Cd2GeSe4 (Aem2)

This crystal was built from Cd2GeSe4 (I-4) by rearranging the Ge and Cd atoms into a pattern of space group Aem2.

How was it computed?
Structure relaxed by r2SCAN in the program VASP. Also run on that structure: the hybrid HSE06 (VASP). Relaxed separately: PBEsol (GPAW) and the machine-learned potential PET-OMAD-S.

Computing times, on virtual CPUs of a shared Intel Xeon server
Method | k-points | One run
r2SCAN (VASP) | 5×5×4 | not given
r2SCAN (GPAW) | 5×5×4 | 21 min on 8 CPUs
PBEsol (GPAW) | 5×5×4 | 3.2 min on 8 CPUs
HSE06 (VASP) | 3×3×2 | not given
PET-OMAD-S | n/a | under 1 s on 1 CPU
One run is the wall time to compute the 14-atom cell from scratch, at fixed geometry with those k-points, plus any analysis of its bands, orbitals and charges, which differs between methods.

The density of states is a broadened average over interpolated bands, and can be 20% or more from the value at the Fermi level itself.

What does the calculation predict?
Property | Method and value
Band gap (eV) | r2SCAN gives 0.10, HSE06 gives 0.54, PBEsol gives 0.00
Formation energy (eV/atom) | r2SCAN gives −0.492, PBEsol gives −0.372, PET-OMAD-S gives −0.375
Volume per atom (Å³) | r2SCAN gives 27.30, PBEsol gives 25.89, PET-OMAD-S gives 26.00
Bulk modulus (GPa) | PET-OMAD-S gives 36
Density of states within 0.4 eV of E_F (states/eV per atom) | PBEsol gives 0.10

What is known of its stability?
At 0 K, PET-OMAD-S finds no imaginary vibration in a supercell of 56 atoms. In r2SCAN another ordering, of space group C2, lies 70 meV/atom lower.

Where are the atoms?
The crystal is orthorhombic (Aem2). Its primitive cell in POSCAR format:
Cd2GeSe4
1.0
-2.8262 2.8262 -5.8852
2.8262 -2.8262 -5.8852
-5.7453 -5.7453 0
Ge Cd Se
2 4 8
Direct
0.5148 0.5148 0
0.0148 0.0148 0
0.9873 0.9873 0.5
0.4873 0.4873 0.5
0.5038 0.0038 0.75
0.0038 0.5038 0.25
0.1375 0.6375 0.974
0.5979 0.0979 0.4643
0.1004 0.1582 0.7666
0.6004 0.6582 0.2334
0.0979 0.5979 0.5357
0.6375 0.1375 0.026
0.6582 0.6004 0.7666
0.1582 0.1004 0.2334